Relaxed structures: HfC

Biaxial strain was applied to HfC in the (001) plane. Positive strain is tensile. The atoms and the rest of the lattice relaxed, so that the only stress is the imposed one.

HfC (Fm-3m), -1% biaxial strain in the (001) plane, relaxed in PBEsol (our DFT code):
{"group": "I4/mmm", "cell": {"a": 3.225, "c": 4.625}, "sites": [["C", "2b", 0, 0, 0.5], ["Hf", "2a", 0, 0, 0]]}

HfC (Fm-3m), -1% biaxial strain in the (001) plane, relaxed in PBEsol+SOC (VASP):
{"group": "I4/mmm", "cell": {"a": 3.223, "c": 4.622}, "sites": [["C", "2b", 0, 0, 0.5], ["Hf", "2a", 0, 0, 0]]}

HfC (Fm-3m), -1% biaxial strain in the (001) plane, relaxed in r2SCAN (our DFT code):
{"group": "I4/mmm", "cell": {"a": 3.249, "c": 4.66}, "sites": [["C", "2b", 0, 0, 0.5], ["Hf", "2a", 0, 0, 0]]}

HfC (Fm-3m), +1% biaxial strain in the (001) plane, relaxed in PBEsol (our DFT code):
{"group": "I4/mmm", "cell": {"a": 3.29, "c": 4.589}, "sites": [["C", "2b", 0, 0, 0.5], ["Hf", "2a", 0, 0, 0]]}

HfC (Fm-3m), +1% biaxial strain in the (001) plane, relaxed in PBEsol+SOC (VASP):
{"group": "I4/mmm", "cell": {"a": 3.288, "c": 4.586}, "sites": [["C", "2b", 0, 0, 0.5], ["Hf", "2a", 0, 0, 0]]}

HfC (Fm-3m), +1% biaxial strain in the (001) plane, relaxed in r2SCAN (our DFT code):
{"group": "I4/mmm", "cell": {"a": 3.314, "c": 4.621}, "sites": [["C", "2b", 0, 0, 0.5], ["Hf", "2a", 0, 0, 0]]}

HfC (Fm-3m), +2% biaxial strain in the (001) plane, other dimensions held, relaxed in PBEsol (our DFT code):
{"group": "I4/mmm", "cell": {"a": 3.323, "c": 4.607}, "sites": [["C", "2b", 0, 0, 0.5], ["Hf", "2a", 0, 0, 0]]}

HfC (Fm-3m), +2% biaxial strain in the (001) plane, other dimensions held, relaxed in PBEsol+SOC (VASP):
{"group": "I4/mmm", "cell": {"a": 3.321, "c": 4.604}, "sites": [["C", "2b", 0, 0, 0.5], ["Hf", "2a", 0, 0, 0]]}

HfC (Fm-3m), +2% biaxial strain in the (001) plane, other dimensions held, relaxed in r2SCAN (our DFT code):
{"group": "I4/mmm", "cell": {"a": 3.347, "c": 4.641}, "sites": [["C", "2b", 0, 0, 0.5], ["Hf", "2a", 0, 0, 0]]}
